Crystal record: Ag9NiSn3 (P31m)

The starting structure is that of Li17Ag3Sn6 (P31m), with the Ag on one of its sites replaced by Ni, and Li replaced by Ag.

VASP relaxed the atoms and the lattice in PBE, with PBE PAW potentials (Ni_pv, Ag, Sn_d), a 520 eV cutoff, Gaussian smearing of 0.1 eV and 4×4×3 k-points along the computed cell's own vectors. The spins are collinear and spin–orbit coupling is left out, so no moment has an orbital part. An atom's moment is the part within a sphere round it, so the atoms' moments needn't add up to the cell's.

Computing times, on virtual CPUs of a shared server
Method | k-points | Work | Runs | Total CPU time
PBE (VASP) | 4×4×3 | 1 cell of 26 atoms, relaxed | 4 | 3.3 h
A total includes any relaxation, mostly from another method's geometry, and further runs for band edges, spin states, other properties or references, whose cells and meshes can differ.

The PBE formation energy is against the pure elements, each relaxed by the same method, and has no fitted corrections. In a test on known compounds, such values lay typically 0.05 eV per atom from measured enthalpies, and over 0.18 in one case of ten. It doesn't show whether the crystal is stable against other compounds.

The crystal is trigonal, P31m (No. 157), with a = 8.044 Å, c = 8.778 Å. These and the sites are of the conventional cell, and the computed one has 26 atoms.

Element | Site | Position | Spin moment in PBE (μB)
Ni | 2b | 1/3, 2/3, 0.9912 | 0.00
Ag | 3c | 0, 0.2924, 0.3272 | 0.00
Ag | 3c | 0, 0.6406, 0.8290 | 0.00
Ag | 3c | 0, 0.6610, 0.1554 | 0.00
Ag | 2b | 1/3, 2/3, 0.6724 | 0.00
Ag | 3c | 0, 0.2990, 0.6712 | 0.00
Ag | 2b | 1/3, 2/3, 0.3032 | 0.00
Ag | 1a | 0, 0, 0.8678 | 0.00
Ag | 1a | 0, 0, 0.5057 | 0.00
Sn | 3c | 0, 0.6379, 0.4915 | 0.00
Sn | 3c | 0, 0.3338, 0.0027 | 0.00

Net spin moment of the 26-atom cell: PBE gives 0.00 μB
Formation energy: PBE gives 0.015 eV/atom
Volume: PBE gives 18.92 Å³ per atom

In PBE the state given has no atom with a moment of 0.1 μB or more, and no gap or one of under 0.1 eV. Its spins started with sizes of 1.5 μB on Ni. The crystal was first relaxed from a start with parallel spins, and one other pattern of signs was then tried at that geometry. That ended with much the same moments as the first. An order that wasn't tried may lie lower. The relaxation kept the symmetry of the atoms and their starting spins. Any distortions of under 0.02 Å were then averaged out.